Relaxed structures from a DFT study of K on Si's site in GeSi (F-43m)

They can include metastable forms and reference structures, such as a clean host or a free molecule. Learned potentials proposed many of the starting structures, and made any amorphous part.

A periodic cell (Ge27KSi26, charge -3), relaxed in r2SCAN:
54
Lattice="-8.3202 0 8.3202 0 8.3202 8.3202 -8.3202 8.3202 0" pbc="T T T"
Ge -0.856 3.643 3.64
Si -6.849 6.929 4.074
Si -9.704 9.645 4.132
Si -4.162 4.166 4.175
Ge -5.589 5.515 5.544
Ge -8.284 8.243 5.489
Ge -11.086 11.025 5.524
Ge -8.275 2.68 5.614
Si -9.655 6.864 6.906
Si -4.127 6.886 6.91
Si -12.426 9.65 6.884
Si -6.927 9.667 6.892
Si -9.7 12.463 6.902
Si -6.807 4.035 6.984
Ge -11.016 2.714 8.325
Ge -8.271 5.461 8.297
Ge -11.07 8.242 8.285
Ge -5.522 8.28 8.296
Ge -13.788 10.846 8.341
Ge -8.312 11.054 8.294
Ge -11.061 13.815 8.331
Ge -16.405 8.288 8.495
Si -12.452 12.378 9.611
Si -9.634 15.193 9.639
Si -9.843 4.318 9.712
Si -6.907 6.886 9.695
Si -12.592 7.026 9.691
Si -9.7 9.658 9.682
Si -4.12 9.664 9.706
Si -6.913 12.441 9.695
K -15.956 10.65 10.055
Ge -14.131 8.462 10.807
Ge -13.803 13.777 11.026
Ge -11.039 16.544 11.047
Ge -11.233 5.689 11.084
Ge -8.298 8.284 11.088
Ge -11.111 11.011 11.09
Ge -5.518 11.052 11.098
Ge -8.305 13.806 11.11
Si -12.562 9.553 12.367
Si -12.435 15.17 12.435
Si -9.725 6.961 12.505
Si -6.893 9.652 12.494
Si -9.659 12.355 12.478
Si -15.22 12.545 12.508
Ge -13.851 11.028 13.795
Ge -11.049 13.771 13.844
Ge -11.101 8.37 13.878
Ge -16.609 13.915 13.908
Ge -13.812 16.55 13.851
Si -12.452 12.392 15.237
Si -15.234 15.254 15.282
Si -9.586 9.539 15.352
Ge -13.828 13.811 16.611

A periodic cell (Ge27KSi26, charge -1), relaxed in r2SCAN:
54
Lattice="-8.3202 0 8.3202 0 8.3202 8.3202 -8.3202 8.3202 0" pbc="T T T"
Ge -0.488 3.052 3.275
Si -6.91 6.992 4.057
Si -4.174 4.172 4.159
Si -9.769 9.557 4.239
Ge -5.561 5.639 5.465
Ge -5.529 11.001 5.526
Ge -8.295 8.235 5.581
Ge -11.133 11.105 5.604
Ge -8.307 13.925 5.621
Si -6.899 4.191 6.809
Si -4.127 6.939 6.911
Si -12.462 9.515 6.938
Si -6.934 9.67 6.947
Si -9.692 6.841 6.957
Si -9.691 12.493 6.967
Ge -4.924 3.2 7.71
Ge -8.296 5.449 8.343
Ge -5.537 8.27 8.325
Ge -2.737 10.998 8.315
Ge -8.314 11.061 8.332
Ge -5.528 13.824 8.318
Ge -10.997 13.966 8.347
Ge -11.065 8.214 8.371
Ge -16.367 8.46 8.583
Si -9.805 4.164 9.736
Si -6.926 6.883 9.716
Si -9.698 9.667 9.713
Si -4.157 9.669 9.722
K -15.179 11.015 9.664
Si -12.34 12.516 9.684
Si -6.927 12.461 9.72
Si -9.588 15.316 9.698
Si -12.576 6.959 9.756
Ge -14.114 8.452 10.838
Ge -11.147 5.601 11.093
Ge -8.315 8.269 11.108
Ge -11.116 11.007 11.11
Ge -5.541 11.058 11.104
Ge -13.876 13.769 11.087
Ge -8.328 13.832 11.117
Ge -11.112 16.555 11.084
Si -12.574 9.553 12.383
Si -9.727 6.933 12.515
Si -6.918 9.665 12.492
Si -9.693 12.401 12.486
Si -12.487 15.159 12.482
Si -15.278 12.485 12.598
Ge -11.089 8.377 13.871
Ge -8.321 11.003 13.906
Ge -11.087 13.774 13.878
Ge -13.896 16.533 13.861
Si -12.479 12.398 15.268
Si -9.596 9.549 15.361
Si -15.286 15.281 15.368

A periodic cell (Ge27KSi26, charge -1, atomic moments summing to 1 μB), relaxed in r2SCAN:
54
Lattice="-8.3202 0 8.3202 0 8.3202 8.3202 -8.3202 8.3202 0" pbc="T T T"
Ge -2.846 5.587 2.778
Ge -0.576 3.268 3.376
Si -6.904 6.955 4.07
Si -4.154 4.129 4.168
Si -9.734 9.571 4.198
Ge -5.543 5.595 5.469
Ge -5.525 10.999 5.534
Ge -8.284 8.236 5.556
Ge -11.103 11.013 5.558
Ge -8.314 13.899 5.63
Si -6.939 4.207 6.828
Si -9.705 6.873 6.94
Si -4.129 6.917 6.916
Si -12.461 9.562 6.924
Si -6.936 9.663 6.94
Si -9.708 12.441 6.932
Ge -4.926 3.293 7.724
Ge -8.306 5.506 8.335
Ge -5.528 8.275 8.317
Ge -2.737 10.997 8.321
Ge -8.317 11.052 8.325
Ge -5.526 13.804 8.315
Ge -11.001 13.912 8.324
Ge -11.086 8.233 8.365
Ge -16.375 8.415 8.579
Si -9.807 4.199 9.699
Si -12.571 6.95 9.742
Si -6.923 6.91 9.717
Si -9.701 9.664 9.707
Si -4.149 9.661 9.725
K -15.233 10.993 9.702
Si -6.929 12.443 9.713
Si -12.355 12.528 9.736
Si -9.6 15.275 9.688
Ge -14.112 8.416 10.851
Ge -8.322 8.275 11.112
Ge -11.107 11.003 11.114
Ge -5.539 11.051 11.1
Ge -13.862 13.826 11.098
Ge -8.326 13.807 11.115
Ge -11.085 16.549 11.069
Si -12.565 9.555 12.393
Si -9.721 6.912 12.509
Si -6.914 9.661 12.491
Si -9.697 12.399 12.495
Si -12.466 15.19 12.495
Si -15.223 12.517 12.6
Ge -11.082 8.349 13.874
Ge -8.316 11 13.902
Ge -11.084 13.784 13.877
Ge -13.897 16.544 13.876
Si -12.466 12.396 15.263
Si -9.598 9.553 15.359
Si -15.275 15.264 15.356

A periodic cell (Ge27KSi26, charge +1), relaxed in r2SCAN:
54
Lattice="-8.3202 0 8.3202 0 8.3202 8.3202 -8.3202 8.3202 0" pbc="T T T"
Ge -2.84 5.626 2.796
Ge -0.521 3.13 3.297
Si -4.182 4.172 4.137
Si -6.956 6.939 4.087
Si -9.778 9.569 4.248
Ge -5.525 5.623 5.48
Ge -5.544 11.005 5.535
Ge -2.764 2.842 5.555
Ge -8.291 8.25 5.591
Ge -8.327 13.941 5.63
Si -6.914 4.198 6.825
Si -9.696 6.849 6.945
Si -4.132 6.949 6.923
Si -12.389 9.57 6.864
Si -6.933 9.674 6.952
Si -9.663 12.487 6.974
Ge -5.027 3.13 7.798
Ge -2.689 5.621 8.309
Ge -5.534 8.286 8.328
Ge -2.746 11.009 8.334
Ge -8.303 11.059 8.338
Ge -5.511 13.779 8.302
Ge -8.285 5.497 8.356
Ge -11.048 8.251 8.351
Ge -16.394 8.322 8.563
Si -9.814 4.198 9.726
Si -12.553 6.942 9.683
Si -6.921 6.916 9.717
Si -9.685 9.673 9.71
Si -4.158 9.675 9.725
K -15.233 10.963 9.73
Si -12.358 12.506 9.695
Si -6.924 12.454 9.716
Si -9.619 15.262 9.75
Ge -14.111 8.324 10.851
Ge -8.309 8.285 11.107
Ge -11.106 11.003 11.097
Ge -5.543 11.059 11.095
Ge -13.887 13.803 11.072
Ge -8.339 13.779 11.129
Ge -11.123 16.568 11.083
Si -12.587 9.587 12.373
Si -9.715 6.95 12.509
Si -6.912 9.675 12.482
Si -9.714 12.389 12.502
Si -12.478 15.162 12.481
Si -15.266 12.506 12.604
Ge -13.874 16.569 13.838
Ge -11.083 8.368 13.877
Ge -8.305 11.009 13.893
Ge -11.085 13.784 13.875
Si -12.458 12.389 15.246
Si -15.209 15.261 15.341
Si -9.585 9.595 15.374

A periodic cell (Ge27KSi26, charge -2, atomic moments summing to 0.5 μB), relaxed in r2SCAN:
54
Lattice="-8.3202 0 8.3202 0 8.3202 8.3202 -8.3202 8.3202 0" pbc="T T T"
Ge -2.852 5.579 2.762
Ge -0.649 3.315 3.436
Si -6.896 6.949 4.06
Si -9.689 9.544 4.138
Si -4.147 4.118 4.171
Ge -5.555 5.576 5.465
Ge -8.29 8.219 5.543
Ge -11.095 10.978 5.54
Ge -5.534 11 5.521
Ge -8.313 13.901 5.628
Si -6.94 4.186 6.826
Si -9.701 6.865 6.937
Si -4.137 6.905 6.906
Si -12.496 9.544 6.946
Si -6.943 9.655 6.926
Si -9.724 12.437 6.91
Ge -4.891 3.306 7.672
Ge -8.319 5.475 8.319
Ge -5.539 8.264 8.309
Ge -8.328 11.049 8.309
Ge -2.74 10.994 8.313
Ge -5.534 13.807 8.309
Ge -11.007 13.903 8.321
Ge -11.092 8.22 8.35
Ge -16.365 8.44 8.59
Si -9.809 4.188 9.697
Si -6.929 6.882 9.708
Si -12.578 6.951 9.742
Si -9.709 9.657 9.696
Si -4.154 9.651 9.717
K -15.246 11.029 9.718
Si -6.933 12.433 9.703
Si -12.366 12.517 9.716
Si -9.602 15.274 9.667
Ge -14.132 8.431 10.828
Ge -8.327 8.264 11.099
Ge -11.119 10.999 11.103
Ge -5.54 11.046 11.097
Ge -13.856 13.799 11.098
Ge -8.328 13.806 11.102
Ge -11.087 16.534 11.06
Si -12.578 9.546 12.381
Si -9.729 6.905 12.501
Si -6.918 9.65 12.483
Si -9.701 12.392 12.483
Si -12.477 15.183 12.478
Si -15.24 12.517 12.59
Ge -11.095 8.344 13.862
Ge -8.324 10.992 13.897
Ge -11.088 13.784 13.866
Ge -13.895 16.534 13.87
Si -12.472 12.394 15.255
Si -9.605 9.539 15.353
Si -15.288 15.273 15.354

A periodic cell (Ge27KSi26, atomic moments summing to 0.5 μB), relaxed in r2SCAN:
54
Lattice="-8.3202 0 8.3202 0 8.3202 8.3202 -8.3202 8.3202 0" pbc="T T T"
Ge -0.507 3.093 3.29
Si -4.179 4.179 4.145
Si -6.935 6.979 4.068
Si -9.787 9.567 4.257
Ge -5.546 5.64 5.466
Ge -5.536 11.005 5.535
Ge -2.79 2.828 5.583
Ge -8.295 8.249 5.59
Ge -8.314 13.939 5.626
Si -6.907 4.2 6.808
Si -4.13 6.946 6.914
Si -12.417 9.538 6.893
Si -9.69 6.843 6.953
Si -6.935 9.676 6.954
Si -9.673 12.498 6.972
Ge -4.976 3.16 7.756
Ge -5.534 8.281 8.325
Ge -2.744 11.006 8.325
Ge -8.307 11.068 8.336
Ge -5.518 13.806 8.309
Ge -10.998 13.963 8.328
Ge -8.285 5.474 8.351
Ge -11.05 8.234 8.363
Ge -16.372 8.413 8.58
Si -9.813 4.185 9.729
Si -6.923 6.905 9.715
Si -12.568 6.96 9.72
Si -9.687 9.674 9.71
Si -4.161 9.677 9.725
K -15.212 11.013 9.687
Si -12.341 12.518 9.691
Si -6.925 12.466 9.718
Si -9.602 15.301 9.723
Ge -14.119 8.414 10.838
Ge -11.156 5.62 11.102
Ge -8.312 8.278 11.107
Ge -11.106 11.008 11.102
Ge -5.544 11.067 11.099
Ge -13.884 13.788 11.074
Ge -8.334 13.813 11.122
Ge -11.121 16.567 11.085
Si -12.578 9.574 12.379
Si -9.72 6.942 12.511
Si -6.915 9.675 12.482
Si -9.705 12.403 12.494
Si -12.485 15.161 12.478
Si -15.267 12.499 12.603
Ge -13.888 16.555 13.843
Ge -11.085 8.375 13.872
Ge -8.313 11.01 13.894
Ge -11.087 13.786 13.876
Si -12.466 12.398 15.255
Si -9.591 9.575 15.365
Si -15.247 15.279 15.356

A periodic cell (Ge27KSi26, charge +1), relaxed in r2SCAN:
54
Lattice="-8.3202 0 8.3202 0 8.3202 8.3202 -8.3202 8.3202 0" pbc="T T T"
Ge -2.724 2.715 0.019
Ge -5.459 5.505 0.054
Ge -5.493 2.737 2.793
Ge -8.228 5.5 2.83
Ge -11.035 8.329 2.808
Ge -0.179 3.067 3.149
Si -6.846 6.992 4.107
Si -4.118 4.14 4.165
Si -9.642 9.658 4.239
Ge -5.515 5.565 5.492
Ge -8.264 2.718 5.558
Ge -11.026 5.52 5.587
Ge -13.804 8.329 5.581
Ge -8.231 8.273 5.59
Ge -5.47 11.042 5.575
Ge -11.035 11.115 5.574
Ge -8.289 13.876 5.59
Si -6.877 4.183 6.894
Si -4.126 6.908 6.918
Si -9.637 6.902 6.971
Si -12.37 9.661 6.968
Si -6.87 9.687 6.963
Si -9.623 12.455 6.982
Ge -0.473 7.741 7.826
Ge -5.131 3.081 8.103
Ge -5.489 8.28 8.334
Ge -11.009 13.886 8.31
Ge -8.249 5.513 8.356
Ge -11.019 8.274 8.377
Ge -8.247 11.057 8.355
K -7.593 1.776 8.987
Si -9.708 4.179 9.727
Si -6.872 6.912 9.731
Si -9.642 9.689 9.732
Si -4.117 9.673 9.727
Si -6.872 12.452 9.731
Si -12.501 6.994 9.76
Si -12.361 12.511 9.8
Si -9.64 15.215 9.816
Ge -14.054 8.466 10.877
Ge -11.112 5.567 11.091
Ge -8.269 8.283 11.112
Ge -11.029 11.044 11.133
Ge -13.792 13.891 11.131
Si -12.568 9.654 12.353
Si -9.68 6.906 12.477
Si -6.877 9.671 12.491
Si -9.652 12.455 12.516
Si -12.398 15.258 12.536
Si -15.123 12.506 12.558
Ge -11.184 8.294 13.735
Si -9.803 9.642 15.119
Si -12.414 12.452 15.279
Si -15.126 15.212 15.286

A periodic cell (Ge27KSi26, charge +1), relaxed in r2SCAN:
54
Lattice="-8.3202 0 8.3202 0 8.3202 8.3202 -8.3202 8.3202 0" pbc="T T T"
Ge -2.754 2.779 0.038
Ge -5.513 2.798 2.813
Ge -8.256 5.556 2.845
Ge -11.066 8.374 2.814
Ge -0.276 3.159 3.203
Si -6.872 7.055 4.115
Si -4.145 4.208 4.185
Si -9.677 9.701 4.248
Ge -5.539 5.641 5.506
Ge -8.286 2.776 5.577
Ge -2.74 2.848 5.585
Ge -11.052 5.572 5.595
Ge -8.258 8.328 5.603
Ge -13.833 8.371 5.586
Ge -5.498 11.091 5.592
Si -6.898 4.252 6.897
Si -4.143 6.968 6.942
Si -9.665 6.954 6.982
Si -12.398 9.705 6.969
Si -6.9 9.741 6.981
Si -9.647 12.507 6.993
Ge -0.412 7.877 7.924
Ge -5.134 3.146 8.07
Ge -2.719 5.607 8.327
Ge -13.808 5.562 8.389
Ge -8.275 5.571 8.373
Ge -11.045 8.329 8.388
Ge -5.513 8.339 8.352
Ge -8.273 11.114 8.372
K -7.584 1.952 9.083
Si -9.759 4.26 9.745
Si -6.897 6.97 9.747
Si -9.663 9.739 9.746
Si -4.142 9.732 9.744
Si -6.897 12.507 9.749
Si -12.537 7.061 9.771
Si -12.389 12.548 9.807
Si -9.671 15.26 9.822
Ge -14.08 8.535 10.891
Ge -11.151 5.648 11.111
Ge -8.29 8.338 11.133
Ge -11.051 11.091 11.147
Ge -13.825 13.929 11.136
Si -12.582 9.703 12.381
Si -9.703 6.968 12.502
Si -6.9 9.73 12.507
Si -9.676 12.506 12.528
Si -12.431 15.301 12.538
Si -15.154 12.543 12.566
Ge -11.186 8.358 13.778
Ge -16.632 13.92 13.915
Si -9.803 9.706 15.165
Si -12.443 12.51 15.29
Si -15.16 15.26 15.295

A periodic cell (Ge27KSi26, charge -2, atomic moments summing to 0.5 μB), relaxed in r2SCAN:
54
Lattice="-8.3202 0 8.3202 0 8.3202 8.3202 -8.3202 8.3202 0" pbc="T T T"
Ge -2.728 2.71 0.018
Ge -0.791 3.511 3.598
Si -6.876 6.926 4.095
Si -9.655 9.577 4.118
Si -4.165 4.174 4.167
Ge -5.569 5.548 5.537
Ge -8.278 8.229 5.539
Ge -5.547 11.037 5.52
Ge -11.003 11.089 5.467
Si -12.35 9.619 6.816
Si -6.881 4.105 6.91
Si -9.675 6.858 6.933
Si -4.145 6.913 6.931
Si -6.941 9.677 6.93
Si -9.697 12.496 6.943
Ge -13.601 11.079 8.074
Ge -8.291 5.469 8.331
Ge -11.074 8.246 8.317
Ge -5.54 8.289 8.326
Ge -8.323 11.069 8.324
Ge -5.528 13.84 8.318
Ge -11.064 13.87 8.35
Ge -16.403 8.437 8.609
Si -9.835 4.26 9.731
Si -6.926 6.898 9.719
Si -12.589 7.02 9.724
Si -9.709 9.669 9.704
Si -4.141 9.673 9.732
Si -12.433 12.43 9.673
Si -6.926 12.46 9.715
Si -9.625 15.243 9.667
K -15.541 10.931 10.034
Ge -14.13 8.434 10.872
Ge -11.21 5.668 11.085
Ge -8.322 8.284 11.112
Ge -11.128 11.005 11.115
Ge -5.539 11.065 11.111
Ge -13.848 13.796 11.079
Ge -8.328 13.818 11.122
Ge -11.069 16.543 11.065
Si -12.587 9.562 12.401
Si -9.742 6.954 12.527
Si -6.914 9.665 12.5
Si -9.69 12.377 12.489
Si -12.457 15.177 12.469
Si -15.255 12.595 12.628
Ge -11.109 8.377 13.893
Ge -8.321 10.999 13.925
Ge -11.075 13.777 13.87
Ge -13.845 16.564 13.866
Ge -16.616 13.997 13.999
Si -12.476 12.411 15.271
Si -9.613 9.556 15.379
Si -15.253 15.345 15.381

A periodic cell (Ge64KSi63, charge -1), relaxed in r2SCAN:
128
Lattice="-11.0936 0 11.0936 0 11.0936 11.0936 -11.0936 11.0936 0" pbc="T T T"
Ge -5.551 2.778 2.775
Ge -8.326 5.557 2.771
Ge -11.098 8.341 2.776
Ge -0.516 3.144 3.292
Si -9.656 9.756 4.083
Si -4.162 4.178 4.152
Si -6.937 6.946 4.158
Si -12.542 12.345 4.221
Ge -8.319 2.779 5.545
Ge -2.776 2.783 5.547
Ge -11.096 5.551 5.549
Ge -5.548 5.553 5.545
Ge -8.328 8.369 5.501
Ge -8.307 13.819 5.531
Ge -11.056 11.036 5.563
Ge -16.639 11.097 5.554
Si -6.943 4.183 6.932
Si -4.16 6.947 6.932
Si -9.719 7.006 6.877
Si -12.491 9.699 6.947
Si -6.929 9.727 6.912
Si -15.264 12.507 6.939
Si -9.717 12.481 6.936
Si -12.474 15.272 6.932
Ge -8.328 5.646 8.245
Ge -5.572 2.786 8.344
Ge -2.774 5.551 8.321
Ge -11.101 8.316 8.331
Ge -5.542 8.35 8.313
Ge -13.879 11.1 8.317
Ge -8.32 11.093 8.316
Ge -11.098 13.871 8.322
Si -9.688 4.226 9.591
Si -12.475 6.909 9.715
Si -6.926 6.965 9.697
Si -15.247 9.696 9.705
Si -9.71 9.714 9.706
Si -4.142 9.729 9.7
Si -17.996 12.337 9.676
Si -12.486 12.484 9.704
Si -6.933 12.483 9.704
Si -15.255 15.275 9.716
Si -9.712 15.262 9.707
Si -12.48 18.039 9.707
Ge -7.702 3.259 10.477
Ge -16.638 5.546 11.091
Ge -11.08 5.518 11.107
Ge -5.469 5.652 11.099
Ge -19.414 8.338 11.092
Ge -13.857 8.314 11.091
Ge -8.322 8.327 11.095
Ge -2.725 8.374 11.097
Ge -16.63 11.033 11.139
Ge -11.094 11.098 11.094
Ge -5.545 11.095 11.092
Ge -2.754 13.82 11.081
Ge -13.867 13.872 11.091
Ge -8.319 13.871 11.09
Ge -11.092 16.651 11.096
Ge -21.991 11.241 11.286
K -20.741 13.743 12.432
Si -12.4 20.855 12.427
Si -12.577 4.205 12.496
Si -9.707 6.934 12.48
Si -15.3 6.989 12.473
Si -18.103 9.748 12.538
Si -12.482 9.714 12.478
Si -6.934 9.715 12.482
Si -15.253 12.481 12.471
Si -9.708 12.491 12.48
Si -4.164 12.481 12.489
Si -17.908 15.323 12.46
Si -12.481 15.264 12.477
Si -6.937 15.263 12.482
Si -9.71 18.047 12.481
Si -15.195 18.104 12.49
Ge -19.605 11.233 13.677
Ge -13.883 22.129 13.828
Ge -13.923 5.627 13.863
Ge -11.091 8.329 13.864
Ge -5.558 8.317 13.873
Ge -16.68 8.357 13.861
Ge -13.872 11.094 13.868
Ge -8.323 11.098 13.866
Ge -16.659 13.824 13.876
Ge -11.098 13.871 13.868
Ge -19.427 16.611 13.854
Ge -13.871 16.644 13.868
Si -18.1 12.385 15.178
Si -15.265 15.243 15.24
Si -18.035 18.003 15.248
Si -12.476 18.03 15.247
Si -12.486 6.961 15.257
Si -15.273 9.723 15.256
Si -9.706 9.715 15.256
Si -12.484 12.485 15.254
Si -6.933 12.485 15.257
Si -9.708 15.263 15.253
Si -15.268 20.791 15.262
Si -20.817 15.3 15.355
Ge -13.872 8.348 16.643
Ge -8.317 8.315 16.631
Ge -16.653 11.134 16.625
Ge -11.097 11.096 16.643
Ge -13.87 13.87 16.643
Ge -16.643 16.624 16.639
Ge -13.869 19.402 16.642
Ge -11.091 5.631 16.698
Si -12.486 9.726 18.044
Si -15.255 12.479 18.026
Si -9.699 12.48 18.026
Si -18.041 15.243 18.017
Si -12.465 15.241 18.037
Si -15.254 18.016 18.029
Si -18.025 20.79 18.019
Si -20.794 18.086 18.075
Ge -13.855 11.138 19.424
Ge -11.102 13.823 19.433
Ge -16.638 13.87 19.411
Ge -19.413 16.642 19.413
Ge -13.864 16.621 19.416
Ge -16.642 19.401 19.414
Ge -19.459 22.126 19.403
Ge -11.092 8.361 19.454
Si -15.243 15.24 20.814
Si -18.035 18.029 20.808
Si -12.405 12.384 20.873
Si -20.86 20.844 20.876

A periodic cell (Ge64KSi63, charge +1), relaxed in r2SCAN:
128
Lattice="-11.0936 0 11.0936 0 11.0936 11.0936 -11.0936 11.0936 0" pbc="T T T"
Ge -10.943 11.084 0.15
Ge -8.503 11.097 2.592
Ge -5.554 2.784 2.771
Ge -2.845 5.645 2.799
Ge -0.535 3.183 3.294
Si -6.949 6.96 4.145
Si -9.711 9.719 4.11
Si -4.184 4.187 4.157
Si -12.567 12.387 4.243
Ge -8.322 2.783 5.539
Ge -5.557 5.582 5.537
Ge -8.329 8.361 5.516
Ge -8.331 13.834 5.526
Ge -2.808 2.816 5.579
Ge -0.032 5.643 5.611
Ge -11.071 11.062 5.569
Si -6.937 4.187 6.909
Si -9.726 6.988 6.885
Si -4.164 6.965 6.929
Si -12.493 9.698 6.938
Si -6.941 9.743 6.904
Si -15.257 12.478 6.93
Si -9.722 12.49 6.938
Si -12.482 15.281 6.954
Ge -8.295 5.644 8.248
Ge -5.516 2.816 8.285
Ge -2.772 5.582 8.322
Ge -11.097 8.321 8.326
Ge -5.538 8.376 8.3
Ge -13.869 11.097 8.319
Ge -8.323 11.103 8.313
Ge -11.099 13.876 8.325
Ge -8.327 16.63 8.306
Si -9.693 4.236 9.6
Si -17.944 12.387 9.62
Si -12.484 6.92 9.702
Si -6.925 6.993 9.69
Si -15.249 9.697 9.695
Si -9.715 9.726 9.698
Si -4.142 9.742 9.705
Si -12.485 12.488 9.702
Si -6.938 12.488 9.704
Si -15.234 15.28 9.705
Si -9.711 15.261 9.708
Si -12.471 18.052 9.716
Ge -7.802 3.182 10.559
Ge -11.078 5.551 11.108
Ge -5.486 5.641 11.06
Ge -13.86 8.32 11.09
Ge -8.324 8.348 11.086
Ge -2.747 8.366 11.09
Ge -16.618 11.062 11.116
Ge -11.096 11.103 11.091
Ge -5.548 11.102 11.09
Ge -2.764 13.84 11.096
Ge -13.863 13.876 11.088
Ge -8.322 13.871 11.091
Ge -11.096 16.646 11.092
Ge -5.543 16.63 11.09
Si -12.586 4.237 12.494
Si -15.302 6.988 12.461
Si -9.714 6.968 12.473
Si -18.078 9.721 12.474
Si -12.489 9.725 12.472
Si -6.935 9.723 12.479
Si -15.249 12.49 12.465
Si -9.71 12.491 12.477
Si -4.17 12.49 12.486
K -20.804 13.656 12.479
Si -17.934 15.322 12.456
Si -12.48 15.261 12.476
Si -6.94 15.263 12.479
Si -9.712 18.034 12.475
Si -15.214 18.085 12.489
Si -12.439 20.813 12.491
Ge -8.352 5.546 13.836
Ge -2.804 11.065 13.843
Ge -11.101 8.347 13.863
Ge -5.564 8.32 13.865
Ge -16.672 8.362 13.858
Ge -13.874 11.103 13.864
Ge -8.323 11.104 13.864
Ge -16.662 13.834 13.856
Ge -11.096 13.871 13.865
Ge -13.882 16.63 13.86
Ge -8.326 16.65 13.861
Ge -11.112 19.386 13.884
Si -18.136 12.425 15.144
Si -15.283 9.743 15.247
Si -12.484 12.488 15.25
Si -15.273 15.24 15.239
Si -9.709 15.263 15.246
Si -18.035 18.007 15.245
Si -12.496 6.992 15.263
Si -9.708 9.723 15.252
Si -6.936 12.493 15.25
Si -20.826 15.323 15.349
Si -12.495 18.003 15.258
Si -15.268 20.789 15.259
Ge -8.322 8.32 16.624
Ge -13.887 8.376 16.649
Ge -16.676 11.146 16.605
Ge -11.097 11.102 16.639
Ge -5.552 11.099 16.633
Ge -13.872 13.867 16.638
Ge -16.646 16.624 16.635
Ge -11.097 16.631 16.644
Ge -13.872 19.401 16.638
Si -12.483 9.742 18.045
Si -15.256 12.486 18.025
Si -9.702 12.49 18.017
Si -18.041 15.24 18.008
Si -12.477 15.244 18.035
Si -15.258 18.018 18.023
Si -18.021 20.79 18.012
Si -20.791 18.086 18.068
Ge -11.097 8.366 19.44
Ge -13.837 11.141 19.443
Ge -8.344 11.065 19.382
Ge -11.093 13.84 19.423
Ge -16.643 13.867 19.409
Ge -13.87 16.625 19.411
Ge -16.644 19.401 19.409
Si -15.245 15.242 20.804
Si -18.023 18.003 20.786
Si -20.791 20.812 20.841
Si -12.385 12.434 20.895
Ge -19.397 19.386 22.168

A periodic cell (Ge64KSi63, charge -2, atomic moments summing to 0.5 μB), relaxed in r2SCAN:
128
Lattice="-11.0936 0 11.0936 0 11.0936 11.0936 -11.0936 11.0936 0" pbc="T T T"
Ge -5.545 2.773 2.778
Ge -11.097 8.334 2.772
Ge -5.596 8.356 2.768
Ge -0.64 3.356 3.417
Si -9.652 9.746 4.085
Si -4.146 4.163 4.158
Si -6.933 6.932 4.162
Si -12.495 12.377 4.168
Ge -8.317 2.773 5.549
Ge -11.097 5.546 5.549
Ge -5.547 5.531 5.547
Ge -8.327 8.354 5.5
Ge -11.06 11.042 5.538
Ge -16.638 11.088 5.55
Ge -13.859 13.827 5.531
Ge -8.304 13.823 5.524
Si -6.937 4.163 6.948
Si -4.162 6.934 6.932
Si -9.715 6.996 6.88
Si -12.485 9.706 6.932
Si -6.932 9.715 6.915
Si -15.26 12.48 6.928
Si -9.718 12.478 6.924
Si -12.484 15.256 6.911
Ge -8.339 5.621 8.257
Ge -11.104 8.322 8.317
Ge -5.548 8.333 8.317
Ge -13.878 11.09 8.31
Ge -8.324 11.093 8.31
Ge -16.657 13.828 8.329
Ge -11.104 13.867 8.311
Ge -13.87 16.623 8.317
Ge -11.094 19.454 8.367
Si -9.721 4.226 9.611
Si -12.485 6.927 9.704
Si -6.933 6.945 9.703
Si -15.255 9.705 9.705
Si -9.711 9.711 9.702
Si -4.148 9.718 9.699
Si -18.017 12.376 9.691
Si -12.49 12.48 9.698
Si -6.934 12.48 9.7
Si -15.276 15.255 9.703
Si -9.714 15.255 9.7
Si -12.487 18.026 9.701
Ge -7.689 3.346 10.461
Ge -11.099 5.542 11.089
Ge -5.484 5.623 11.108
Ge -19.415 8.334 11.091
Ge -13.871 8.321 11.087
Ge -8.323 8.325 11.093
Ge -16.649 11.042 11.129
Ge -11.097 11.095 11.091
Ge -5.543 11.095 11.091
Ge -2.75 13.822 11.077
Ge -13.876 13.867 11.084
Ge -8.319 13.869 11.088
Ge -11.095 16.641 11.092
Ge -13.82 19.455 11.093
Ge -21.996 11.231 11.284
Si -12.406 20.845 12.42
Si -12.576 4.227 12.468
Si -9.709 6.934 12.48
Si -15.31 6.996 12.474
Si -18.104 9.749 12.537
Si -12.485 9.711 12.477
Si -6.932 9.713 12.479
Si -15.263 12.478 12.47
Si -9.71 12.488 12.477
Si -4.156 12.478 12.487
K -20.802 13.731 12.488
Si -17.932 15.322 12.492
Si -12.487 15.255 12.473
Si -6.932 15.256 12.482
Si -9.71 18.037 12.478
Si -15.2 18.094 12.483
Ge -19.605 11.224 13.68
Ge -13.932 5.622 13.849
Ge -13.864 22.133 13.829
Ge -11.096 8.325 13.867
Ge -5.548 8.321 13.87
Ge -13.877 11.093 13.865
Ge -8.323 11.095 13.865
Ge -16.663 13.823 13.884
Ge -11.1 13.868 13.869
Ge -19.41 16.636 13.871
Ge -13.873 16.64 13.866
Ge -8.325 16.641 13.863
Si -18.098 12.377 15.183
Si -15.265 15.241 15.241
Si -12.476 18.026 15.245
Si -12.485 6.944 15.256
Si -15.272 9.715 15.256
Si -9.708 9.713 15.256
Si -12.486 12.479 15.255
Si -6.932 12.479 15.256
Si -9.707 15.256 15.255
Si -18.026 18.022 15.254
Si -15.258 20.797 15.252
Si -20.788 15.323 15.35
Ge -13.871 8.333 16.64
Ge -16.653 11.123 16.628
Ge -11.097 11.094 16.647
Ge -13.872 13.869 16.643
Ge -16.643 16.626 16.639
Ge -19.41 19.415 16.64
Ge -13.87 19.403 16.637
Ge -22.172 16.717 16.704
Si -12.49 9.718 18.042
Si -15.257 12.474 18.025
Si -9.7 12.478 18.032
Si -18.041 15.241 18.016
Si -12.469 15.239 18.037
Si -15.255 18.018 18.026
Si -18.028 20.797 18.023
Si -20.798 18.095 18.081
Ge -13.861 11.127 19.422
Ge -11.112 13.821 19.437
Ge -16.638 13.87 19.409
Ge -19.416 16.64 19.409
Ge -13.868 16.623 19.414
Ge -16.643 19.403 19.412
Ge -19.453 22.133 19.417
Si -15.244 15.238 20.813
Si -18.036 18.026 20.805
Si -12.412 12.376 20.87
Si -20.861 20.844 20.875
Ge -16.639 16.64 22.184
